Crystal record: SrMn2Cl6 (P-31m)

This crystal was modelled from SrMn2F6 (P-31m) by replacing F by Cl.

How was it computed?
Structure relaxed by r2SCAN in our DFT code. Relaxed separately: the hybrid HSE06 (our DFT code) and PBEsol (our DFT code).

Computing times, on virtual CPUs of a shared AMD EPYC server
Method | k-points | One run
r2SCAN (our DFT code) | 4×4×4 | 62 s on 1 CPU
r2SCAN (GPAW) | 4×4×4 | not given
PBEsol (our DFT code) | 4×4×4 | 38 s on 1 CPU
r2SCAN (our DFT code, second run) | 4×4×4 | 53 s on 2 CPUs
r2SCAN0 (VASP) | 2×2×2 | not given
HSE06 (our DFT code) | 4×4×4 | 60 s on 4 CPUs
PBEsol+DMFT (w2dynamics) | 6×6×6 | not given
One run is the wall time to compute the 9-atom cell from scratch, at fixed geometry with those k-points, plus any analysis of its bands, orbitals and charges, which differs between methods. DMFT's k-points and times are for primitive cells, which can have fewer atoms, and one run covers its bands and all the iterations of its loop.

The formation energy's elemental references include antiferromagnetic fcc Mn. Bulk SrMn2Cl6 was computed with parallel spins. At its relaxed geometry under PBEsol, the lower of two antiparallel starts ends within 15 meV per magnetic atom, so the true order is left open.

Where are the atoms?
The crystal is trigonal (P-31m). Its primitive cell in POSCAR format:
SrMn2Cl6
1.0
6.5283 0 0
-3.2641 5.6536 0
0 0 6.2928
Cl Mn Sr
6 2 1
Direct
0.3616 0 0.2725
0.6384 0 0.7275
0 0.3616 0.2725
0 0.6384 0.7275
0.6384 0.6384 0.2725
0.3616 0.3616 0.7275
0.3333 0.6667 0.5
0.6667 0.3333 0.5
0 0 0

What is known of its stability?
At 0 K, r2SCAN finds no imaginary vibration at the zone centre.

What does the calculation predict?
Property | r2SCAN | HSE06 | PBEsol
Band gap (eV) | 3.32 | 5.15 | 1.89
Formation energy (eV/atom) | −2.027 | −1.964 | −1.548
Spin moment per atom (μB) | 1.11 | 1.11 | 1.11
Volume per atom (Å³) | 25.81 | 26.22 | 24.87
Bulk modulus (GPa) | n/a | 35 | 37

In r2SCAN the valence edge is mainly Cl p and Mn d; the conduction edge is mainly Mn d. r2SCAN0 typically makes a semiconductor's gap 0.7 eV too wide. The hybrid r2SCAN0 in the program VASP disagrees on the band gap, giving 6.57 eV. Dynamical mean-field theory (PBEsol+DMFT in w2dynamics; U = 6.8 eV and J = 0.76 eV on Mn d; a static U of 4 eV on Cl p) describes the paramagnet at 600 K. Such results depend on U and J, and a gap is typically 0.6 eV off. The paramagnet is an insulator, whose gap is set by a wide band with few states. It has a gap of about 5.5 eV and unscreened d moments of up to 4.9 μB.